Relaxed structures: YAgSSe

In YAgSSe, a fraction x of the S atoms was replaced by Te. Every composition used one cell of 8 atoms with 2 of these sites, and the atoms and the lattice relaxed.

Y2Ag2TeSSe2 (Cm), relaxed in PBEsol:
{"group": "Cm", "cell": {"a": 9.506, "b": 9.352, "c": 4.32, "beta": 91.78}, "sites": [["Ag", "4b", 0.2456, 0.2503, 0.0329], ["S", "2a", 0.2026, 0.5, 0.765], ["Se", "4b", 0.4994, 0.2985, 0.3124], ["Te", "2a", 0.2974, 0, 0.7203], ["Y", "2a", 0.0246, 0.5, 0.2374], ["Y", "2a", 0.4853, 0.5, 0.8261]]}

Y2Ag2TeSSe2 (Cm), relaxed in r2SCAN+SOC:
{"group": "Cm", "cell": {"a": 9.745, "b": 9.562, "c": 4.324, "beta": 91.61}, "sites": [["Ag", "4b", 0.2448, 0.2503, 0.0341], ["S", "2a", 0.203, 0.5, 0.7751], ["Se", "4b", 0.4987, 0.2994, 0.3001], ["Te", "2a", 0.2995, 0, 0.7345], ["Y", "2a", 0.0248, 0.5, 0.2535], ["Y", "2a", 0.4857, 0.5, 0.8078]]}

YAgTeSe (Cmm2), relaxed in r2SCAN+SOC:
{"group": "Cmm2", "cell": {"a": 9.455, "b": 10.367, "c": 4.425}, "sites": [["Ag", "4c", 0.25, 0.25, 0.9321], ["Se", "4d", 0.199, 0, 0.7045], ["Te", "4e", 0, 0.294, 0.2629], ["Y", "2a", 0, 0, 0.1919], ["Y", "2b", 0, 0.5, 0.7697]]}
